Crystal record: LiAu2N (P4/mmm)

LiAu2N was derived from AgCu2N (P4/mmm; itself made from Cu3N by substitution) by replacing Cu by Li, then replacing Li by Au, then replacing Ag by Na, then replacing Na by Li.

Method
Structure relaxed by PBEsol in the program VASP. Relaxed separately: the machine-learned potential MACE-MPA-0.

Computing times, on virtual CPUs of a shared server
Method | k-points | One run
PBEsol (VASP) | 9×9×8 | 42 s on 1 CPU
r2SCAN (VASP) | 9×9×8 | 1.8 min on 1 CPU
MACE-MPA-0 | n/a | under 1 s on 1 CPU
One run is the wall time to compute the 4-atom cell from scratch, at fixed geometry with those k-points, plus any analysis of its bands, orbitals and charges, which differs between methods.

The cell's proportions changed by 22% as it relaxed. A machine-learned potential finds that this structure, once disturbed, distorts and gains at least 19 meV per atom.

Properties
Property | PBEsol | MACE-MPA-0
Formation energy (eV/atom) | 0.240 | 0.209
Volume per atom (Å³) | 17.23 | 18.07
Bulk modulus (GPa) | n/a | 63
Highest TO phonon at Γ (cm⁻¹) | 630 | 564

It has no band gap in PBEsol.

Stability
At 0 K, PBEsol finds it unstable, with imaginary vibration at the zone centre (down to 98i cm⁻¹). In PBEsol it is unstable against its elements.

Structure
The crystal is tetragonal (P4/mmm). Its primitive cell in extended XYZ format, in Å:
4
Lattice="-4.1545 0 0 0 -4.1545 0 0 0 3.9942" pbc="T T T"
N 0 0 0
Au 0 -2.077 0
Au -2.077 0 0
Li 0 0 1.997